Relaxed structures: Ru6PtNi2

Hydrostatic pressure was applied to Ru6PtNi2. The atoms and the lattice relaxed at each pressure.

Ru6PtNi2 (P-3m1), relaxed in r2SCAN (our DFT code):
{"group": "P-3m1", "cell": {"a": 2.667, "c": 19.324}, "sites": [["Ni", "2c", 0, 0, 0.3374], ["Pt", "1a", 0, 0, 0], ["Ru", "2d", "1/3", "2/3", 0.2283], ["Ru", "2d", "1/3", "2/3", 0.5544], ["Ru", "2d", "1/3", "2/3", 0.8789]]}

Ru6PtNi2 (P-3m1), relaxed in LDA (VASP):
{"group": "P-3m1", "cell": {"a": 2.639, "c": 19.094}, "sites": [["Ni", "2c", 0, 0, 0.3374], ["Pt", "1a", 0, 0, 0], ["Ru", "2d", "1/3", "2/3", 0.2286], ["Ru", "2d", "1/3", "2/3", 0.5545], ["Ru", "2d", "1/3", "2/3", 0.8791]]}

Ru6PtNi2 (P-3m1), relaxed in r2SCAN+SOC (our DFT code):
{"group": "P-3m1", "cell": {"a": 2.667, "c": 19.323}, "sites": [["Ni", "2c", 0, 0, 0.3374], ["Pt", "1a", 0, 0, 0], ["Ru", "2d", "1/3", "2/3", 0.2283], ["Ru", "2d", "1/3", "2/3", 0.5544], ["Ru", "2d", "1/3", "2/3", 0.8791]]}

Ru6PtNi2 (P-3m1), at 1.5 GPa, relaxed in r2SCAN (our DFT code):
{"group": "P-3m1", "cell": {"a": 2.662, "c": 19.288}, "sites": [["Ni", "2c", 0, 0, 0.3374], ["Pt", "1a", 0, 0, 0], ["Ru", "2d", "1/3", "2/3", 0.2284], ["Ru", "2d", "1/3", "2/3", 0.5544], ["Ru", "2d", "1/3", "2/3", 0.879]]}

Ru6PtNi2 (P-3m1), at 1.5 GPa, relaxed in PBEsol (our DFT code):
{"group": "P-3m1", "cell": {"a": 2.651, "c": 19.202}, "sites": [["Ni", "2c", 0, 0, 0.3372], ["Pt", "1a", 0, 0, 0], ["Ru", "2d", "1/3", "2/3", 0.2282], ["Ru", "2d", "1/3", "2/3", 0.5545], ["Ru", "2d", "1/3", "2/3", 0.8795]]}

Ru6PtNi2 (P-3m1), at 1.5 GPa, relaxed in r2SCAN+SOC (our DFT code):
{"group": "P-3m1", "cell": {"a": 2.663, "c": 19.286}, "sites": [["Ni", "2c", 0, 0, 0.3374], ["Pt", "1a", 0, 0, 0], ["Ru", "2d", "1/3", "2/3", 0.2284], ["Ru", "2d", "1/3", "2/3", 0.5545], ["Ru", "2d", "1/3", "2/3", 0.8791]]}

Ru6PtNi2 (P-3m1), at 1.5 GPa, relaxed in HISS (our DFT code):
{"group": "P-3m1", "cell": {"a": 2.636, "c": 19.136}, "sites": [["Ni", "2c", 0, 0, 0.3374], ["Pt", "1a", 0, 0, 0], ["Ru", "2d", "1/3", "2/3", 0.2276], ["Ru", "2d", "1/3", "2/3", 0.5534], ["Ru", "2d", "1/3", "2/3", 0.8783]]}

Ru6PtNi2 (P-3m1), at 1.5 GPa, relaxed in HSE06 (our DFT code):
{"group": "P-3m1", "cell": {"a": 2.647, "c": 19.211}, "sites": [["Ni", "2c", 0, 0, 0.3373], ["Pt", "1a", 0, 0, 0], ["Ru", "2d", "1/3", "2/3", 0.2277], ["Ru", "2d", "1/3", "2/3", 0.5536], ["Ru", "2d", "1/3", "2/3", 0.8786]]}

Ru6PtNi2 (P-3m1), at 3 GPa, relaxed in r2SCAN (our DFT code):
{"group": "P-3m1", "cell": {"a": 2.658, "c": 19.252}, "sites": [["Ni", "2c", 0, 0, 0.3374], ["Pt", "1a", 0, 0, 0], ["Ru", "2d", "1/3", "2/3", 0.2285], ["Ru", "2d", "1/3", "2/3", 0.5545], ["Ru", "2d", "1/3", "2/3", 0.879]]}

Ru6PtNi2 (P-3m1), at 3 GPa, relaxed in PBEsol (our DFT code):
{"group": "P-3m1", "cell": {"a": 2.647, "c": 19.168}, "sites": [["Ni", "2c", 0, 0, 0.3372], ["Pt", "1a", 0, 0, 0], ["Ru", "2d", "1/3", "2/3", 0.2283], ["Ru", "2d", "1/3", "2/3", 0.5545], ["Ru", "2d", "1/3", "2/3", 0.8796]]}

Ru6PtNi2 (P-3m1), at 3 GPa, relaxed in r2SCAN+SOC (our DFT code):
{"group": "P-3m1", "cell": {"a": 2.659, "c": 19.251}, "sites": [["Ni", "2c", 0, 0, 0.3374], ["Pt", "1a", 0, 0, 0], ["Ru", "2d", "1/3", "2/3", 0.2285], ["Ru", "2d", "1/3", "2/3", 0.5546], ["Ru", "2d", "1/3", "2/3", 0.8792]]}

Ru6PtNi2 (P-3m1), at 3 GPa, relaxed in HISS (our DFT code):
{"group": "P-3m1", "cell": {"a": 2.632, "c": 19.102}, "sites": [["Ni", "2c", 0, 0, 0.3374], ["Pt", "1a", 0, 0, 0], ["Ru", "2d", "1/3", "2/3", 0.2277], ["Ru", "2d", "1/3", "2/3", 0.5534], ["Ru", "2d", "1/3", "2/3", 0.8784]]}

Ru6PtNi2 (P-3m1), at 3 GPa, relaxed in HSE06 (our DFT code):
{"group": "P-3m1", "cell": {"a": 2.643, "c": 19.176}, "sites": [["Ni", "2c", 0, 0, 0.3373], ["Pt", "1a", 0, 0, 0], ["Ru", "2d", "1/3", "2/3", 0.2278], ["Ru", "2d", "1/3", "2/3", 0.5537], ["Ru", "2d", "1/3", "2/3", 0.8786]]}

Ru6PtNi2 (P-3m1), at 6 GPa, relaxed in r2SCAN (our DFT code):
{"group": "P-3m1", "cell": {"a": 2.65, "c": 19.183}, "sites": [["Ni", "2c", 0, 0, 0.3374], ["Pt", "1a", 0, 0, 0], ["Ru", "2d", "1/3", "2/3", 0.2286], ["Ru", "2d", "1/3", "2/3", 0.5546], ["Ru", "2d", "1/3", "2/3", 0.8791]]}

Ru6PtNi2 (P-3m1), at 6 GPa, relaxed in PBEsol (our DFT code):
{"group": "P-3m1", "cell": {"a": 2.639, "c": 19.103}, "sites": [["Ni", "2c", 0, 0, 0.3372], ["Pt", "1a", 0, 0, 0], ["Ru", "2d", "1/3", "2/3", 0.2285], ["Ru", "2d", "1/3", "2/3", 0.5547], ["Ru", "2d", "1/3", "2/3", 0.8796]]}

Ru6PtNi2 (P-3m1), at 6 GPa, relaxed in LDA (VASP):
{"group": "P-3m1", "cell": {"a": 2.624, "c": 18.971}, "sites": [["Ni", "2c", 0, 0, 0.3375], ["Pt", "1a", 0, 0, 0], ["Ru", "2d", "1/3", "2/3", 0.2289], ["Ru", "2d", "1/3", "2/3", 0.5547], ["Ru", "2d", "1/3", "2/3", 0.8792]]}

Ru6PtNi2 (P-3m1), at 6 GPa, relaxed in r2SCAN+SOC (our DFT code):
{"group": "P-3m1", "cell": {"a": 2.65, "c": 19.182}, "sites": [["Ni", "2c", 0, 0, 0.3374], ["Pt", "1a", 0, 0, 0], ["Ru", "2d", "1/3", "2/3", 0.2286], ["Ru", "2d", "1/3", "2/3", 0.5547], ["Ru", "2d", "1/3", "2/3", 0.8793]]}

Ru6PtNi2 (P-3m1), at 6 GPa, relaxed in HISS (our DFT code):
{"group": "P-3m1", "cell": {"a": 2.625, "c": 19.036}, "sites": [["Ni", "2c", 0, 0, 0.3374], ["Pt", "1a", 0, 0, 0], ["Ru", "2d", "1/3", "2/3", 0.2279], ["Ru", "2d", "1/3", "2/3", 0.5536], ["Ru", "2d", "1/3", "2/3", 0.8785]]}

Ru6PtNi2 (P-3m1), at 6 GPa, relaxed in HSE06 (our DFT code):
{"group": "P-3m1", "cell": {"a": 2.636, "c": 19.107}, "sites": [["Ni", "2c", 0, 0, 0.3374], ["Pt", "1a", 0, 0, 0], ["Ru", "2d", "1/3", "2/3", 0.228], ["Ru", "2d", "1/3", "2/3", 0.5538], ["Ru", "2d", "1/3", "2/3", 0.8787]]}
